Relaxed structures from a DFT study of 3C-SiC (F-43m) with In on 3.12% of the C sites (1.5×10²¹ cm⁻³); periodic array of neutral dopants, at the undoped r2SCAN lattice

They can include metastable forms, forms that only their symmetry keeps from distorting, and reference structures, such as a clean host or a free molecule. Many lattices were held, and may come from another functional.

A doped cell (31 C, 1 In and 32 Si atoms, net moment 1.1 μB), relaxed in r2SCAN on the undoped crystal's lattice:
64
Lattice="8.7134 0 0 0 8.7134 0 0 0 8.7134" pbc="T T T"
Si 4.371 0.003 0.006
Si 2.186 2.186 0.007
Si 6.507 2.208 0.006
Si 4.391 4.323 0.005
Si 8.711 4.344 0.006
Si 6.528 6.528 0.007
Si 8.488 0.226 0.235
Si 2.411 6.305 0.231
C 5.447 1.094 1.098
C 3.277 3.264 1.097
C 7.621 3.267 1.097
C 5.45 5.437 1.097
C 1.1 1.157 1.162
C 1.084 5.377 1.157
C 3.339 7.63 1.158
C 7.556 7.614 1.162
Si 2.186 0.004 2.191
Si 6.506 0.002 2.212
Si -0.001 2.208 2.212
Si 4.36 2.177 2.181
Si 2.185 4.323 2.211
Si 6.537 4.354 2.181
Si 4.392 6.529 2.212
Si 8.711 6.528 2.191
C 3.277 1.094 3.268
C 7.621 1.094 3.271
C 1.092 3.266 3.269
C 5.449 3.265 3.269
C 3.277 5.437 3.27
C 7.621 5.437 3.268
C 1.092 7.622 3.269
C 5.449 7.622 3.269
Si 4.392 0.002 4.326
Si 8.712 0.003 4.348
Si 2.185 2.208 4.327
Si -0.001 4.322 4.327
Si 2.187 6.527 4.348
Si 6.507 6.529 4.327
Si 6.538 2.177 4.358
Si 4.361 4.353 4.357
C 5.451 1.093 5.441
C 1.085 1.154 5.38
C 3.277 3.267 5.441
C 7.621 3.263 5.441
C 1.101 5.373 5.377
C 5.447 5.436 5.441
C 3.342 7.613 5.377
C 7.559 7.63 5.379
Si 2.414 0.224 6.306
Si 8.488 6.302 6.306
Si 6.529 0.003 6.532
Si 4.391 2.207 6.533
Si 8.712 2.185 6.532
Si 2.186 4.344 6.531
Si 6.507 4.323 6.533
Si 4.371 6.528 6.531
C 3.34 1.155 7.634
C 7.56 1.155 7.619
C 1.093 3.265 7.626
C 5.449 3.266 7.626
C 3.337 5.377 7.618
C 7.559 5.375 7.633
In 1.089 7.624 7.625
C 5.449 7.622 7.626
